Relaxed structures: CrMoB8

Biaxial strain was applied to CrMoB8 in the (010) plane. Positive strain is tensile. Indices refer to the conventional cell of the ordered crystal (C2/m). The atoms and the rest of the lattice relaxed, so that the only stress is the imposed one.

CrMoB8 (C2/m), +1% biaxial strain in the (010) plane, relaxed in PBEsol (Quantum ESPRESSO):
{"group": "C2/m", "cell": {"a": 7.499, "b": 2.876, "c": 7.474, "beta": 98.49}, "sites": [["B", "4i", 0.0744, 0, 0.7233], ["B", "4i", 0.0756, 0.5, 0.2404], ["B", "4i", 0.2311, 0, 0.5708], ["B", "4i", 0.233, 0.5, 0.084], ["Cr", "2d", 0, 0.5, 0.5], ["Mo", "2a", 0, 0, 0]]}

CrMoB8 (C2/m), +2% biaxial strain in the (010) plane, relaxed in PBEsol (Quantum ESPRESSO):
{"group": "C2/m", "cell": {"a": 7.573, "b": 2.865, "c": 7.548, "beta": 98.49}, "sites": [["B", "4i", 0.0747, 0, 0.7236], ["B", "4i", 0.0761, 0.5, 0.2405], ["B", "4i", 0.2312, 0, 0.5713], ["B", "4i", 0.2331, 0.5, 0.0837], ["Cr", "2d", 0, 0.5, 0.5], ["Mo", "2a", 0, 0, 0]]}

CrMoB8 (C2/m), +3% biaxial strain in the (010) plane, relaxed in PBEsol (Quantum ESPRESSO):
{"group": "C2/m", "cell": {"a": 7.647, "b": 2.854, "c": 7.622, "beta": 98.49}, "sites": [["B", "4i", 0.0748, 0, 0.7238], ["B", "4i", 0.0765, 0.5, 0.2405], ["B", "4i", 0.2312, 0, 0.5718], ["B", "4i", 0.2332, 0.5, 0.0833], ["Cr", "2d", 0, 0.5, 0.5], ["Mo", "2a", 0, 0, 0]]}

CrMoB8 (C2/m), +3% biaxial strain in the (010) plane, other dimensions held, relaxed in PBEsol (Quantum ESPRESSO):
{"group": "C2/m", "cell": {"a": 7.647, "b": 2.889, "c": 7.622, "beta": 98.49}, "sites": [["B", "4i", 0.0747, 0, 0.7237], ["B", "4i", 0.0758, 0.5, 0.2402], ["B", "4i", 0.2312, 0, 0.5713], ["B", "4i", 0.2329, 0.5, 0.0828], ["Cr", "2d", 0, 0.5, 0.5], ["Mo", "2a", 0, 0, 0]]}
